Relaxed structures: SnGe4SeTe4

A uniaxial stress strained SnGe4SeTe4 along [0001]. Positive strain is tensile. The atoms and the rest of the lattice relaxed, so that the only stress is the imposed one.

SnGe4SeTe4 (R3m), -0.75% uniaxial strain along [0001], relaxed in PBEsol (VASP):
{"group": "R3m", "cell": {"a": 4.178, "c": 51.989}, "sites": [["Ge", "3a", 0, 0, 0.1979], ["Ge", "3a", 0, 0, 0.3983], ["Ge", "3a", 0, 0, 0.798], ["Ge", "3a", 0, 0, 0.9986], ["Se", "3a", 0, 0, 0.8988], ["Sn", "3a", 0, 0, 0.5941], ["Te", "3a", 0, 0, 0.1024], ["Te", "3a", 0, 0, 0.3032], ["Te", "3a", 0, 0, 0.5023], ["Te", "3a", 0, 0, 0.7028]]}

SnGe4SeTe4 (R3m), +0.75% uniaxial strain along [0001], relaxed in PBEsol (VASP):
{"group": "R3m", "cell": {"a": 4.163, "c": 52.775}, "sites": [["Ge", "3a", 0, 0, 0.0015], ["Ge", "3a", 0, 0, 0.2022], ["Ge", "3a", 0, 0, 0.6019], ["Ge", "3a", 0, 0, 0.8024], ["Se", "3a", 0, 0, 0.101], ["Sn", "3a", 0, 0, 0.406], ["Te", "3a", 0, 0, 0.297], ["Te", "3a", 0, 0, 0.4976], ["Te", "3a", 0, 0, 0.6965], ["Te", "3a", 0, 0, 0.8974]]}

SnGe4SeTe4 (R3m), +1.5% uniaxial strain along [0001], relaxed in PBEsol (VASP):
{"group": "R3m", "cell": {"a": 4.156, "c": 53.168}, "sites": [["Ge", "3a", 0, 0, 0.1975], ["Ge", "3a", 0, 0, 0.398], ["Ge", "3a", 0, 0, 0.7977], ["Ge", "3a", 0, 0, 0.9984], ["Se", "3a", 0, 0, 0.8991], ["Sn", "3a", 0, 0, 0.5939], ["Te", "3a", 0, 0, 0.1027], ["Te", "3a", 0, 0, 0.3036], ["Te", "3a", 0, 0, 0.5025], ["Te", "3a", 0, 0, 0.7031]]}

SnGe4SeTe4 (R3m), +1.5% uniaxial strain along [0001], other dimensions held, relaxed in PBEsol (VASP):
{"group": "R3m", "cell": {"a": 4.17, "c": 53.168}, "sites": [["Ge", "3a", 0, 0, 0.1975], ["Ge", "3a", 0, 0, 0.398], ["Ge", "3a", 0, 0, 0.7976], ["Ge", "3a", 0, 0, 0.9984], ["Se", "3a", 0, 0, 0.8992], ["Sn", "3a", 0, 0, 0.5939], ["Te", "3a", 0, 0, 0.1027], ["Te", "3a", 0, 0, 0.3036], ["Te", "3a", 0, 0, 0.5025], ["Te", "3a", 0, 0, 0.7031]]}
